Computed properties of MnB2VS6 (R-3)

MnB2VS6 was derived from MnB2VO6 (R-3; itself made from MnB2SnO6 by substitution) by replacing O by S.

How was it computed?
We optimised the atoms and lattice with plane-wave PBE, keeping the symmetry.

Computing times, on virtual CPUs of a shared Intel Xeon (Granite Rapids) server
Method | k-points | One run
PBE | 7×7×7 | 2.9 min on 2 CPUs
r2SCAN+rVV10 | 7×7×7 | 3 min on 2 CPUs
HSE06 | 4×4×4 | 5.6 min on 2 CPUs
One run is the wall time to compute the 10-atom cell from scratch, at fixed geometry with those k-points, plus any analysis of its bands, orbitals and charges, which differs between methods.

The density of states is a broadened average over interpolated bands, and can be 20% or more from the value at the Fermi level itself. The formation energy's elemental references include antiferromagnetic fcc Mn and the S8 molecule. Bulk MnB2VS6 was computed with parallel spins. At its relaxed geometry under PBE, the lower of two antiparallel starts ends about 35 meV per magnetic atom higher, and no other order was tried.

What does the calculation predict?
Property | PBE
Formation energy (eV/atom) | −0.459
Spin moment per atom (μB) | 0.60
Volume per atom (Å³) | 16.95
Density of states at E_F (states/eV per atom) | 0.45

It has no band gap in PBE, and the states at the Fermi level are mainly V d and S p.

Where are the atoms?
The crystal is trigonal (R-3). Its primitive cell in POSCAR format:
MnB2VS6
1.0
-2.8935 1.6706 -5.8437
2.8935 1.6706 -5.8437
0 -3.3411 -5.8437
B S V Mn
2 6 1 1
Direct
0.7527 0.7527 0.7527
0.2473 0.2473 0.2473
0.7438 0.4424 0.0699
0.4424 0.0699 0.7438
0.9301 0.2562 0.5576
0.0699 0.7438 0.4424
0.2562 0.5576 0.9301
0.5576 0.9301 0.2562
0.5 0.5 0.5
0 0 0